Relaxed structures: CoNiSi4

Biaxial strain was applied to CoNiSi4 in the (10-10) plane. Positive strain is tensile. Indices refer to the conventional cell of the ordered crystal (R-3m). On the cubic axes of the simpler crystal in which Co and Ni aren't told apart, (10-10) is of the type {211}. The atoms and the rest of the lattice relaxed, so that the only stress is the imposed one.

CoNiSi4 (R-3m), +1% biaxial strain in the (10-10) plane, relaxed in PBE (VASP):
{"group": "C2/m", "cell": {"a": 6.533, "b": 3.84, "c": 12.793, "beta": 100.21}, "sites": [["Co", "4i", 0.1243, 0.5, 0.8741], ["Ni", "4i", 0.1259, 0, 0.376], ["Si", "4i", 0.0601, 0, 0.1828], ["Si", "4i", 0.0628, 0.5, 0.6929], ["Si", "4i", 0.1879, 0.5, 0.06], ["Si", "4i", 0.1886, 0, 0.5632]]}

CoNiSi4 (R-3m), +2% biaxial strain in the (10-10) plane, relaxed in PBE (VASP):
{"group": "C2/m", "cell": {"a": 6.483, "b": 3.878, "c": 12.927, "beta": 100.43}, "sites": [["Co", "4i", 0.1241, 0.5, 0.8742], ["Ni", "4i", 0.1264, 0, 0.3758], ["Si", "4i", 0.0594, 0, 0.1833], ["Si", "4i", 0.0616, 0.5, 0.6937], ["Si", "4i", 0.1889, 0.5, 0.0594], ["Si", "4i", 0.1892, 0, 0.5625]]}

CoNiSi4 (R-3m), +3% biaxial strain in the (10-10) plane, relaxed in PBE (VASP):
{"group": "C2/m", "cell": {"a": 6.433, "b": 3.916, "c": 13.064, "beta": 100.69}, "sites": [["Co", "4i", 0.1237, 0.5, 0.8744], ["Ni", "4i", 0.127, 0, 0.3757], ["Si", "4i", 0.0588, 0, 0.1839], ["Si", "4i", 0.0603, 0.5, 0.6946], ["Si", "4i", 0.1898, 0, 0.5618], ["Si", "4i", 0.19, 0.5, 0.0588]]}

CoNiSi4 (R-3m), +3% biaxial strain in the (10-10) plane, other dimensions held, relaxed in PBE (VASP):
{"group": "C2/m", "cell": {"a": 6.586, "b": 3.916, "c": 13.026, "beta": 99.7}, "sites": [["Co", "4i", 0.1245, 0.5, 0.8743], ["Ni", "4i", 0.1258, 0, 0.3758], ["Si", "4i", 0.0584, 0, 0.1826], ["Si", "4i", 0.0621, 0.5, 0.6938], ["Si", "4i", 0.1889, 0.5, 0.0596], ["Si", "4i", 0.1901, 0, 0.5629]]}
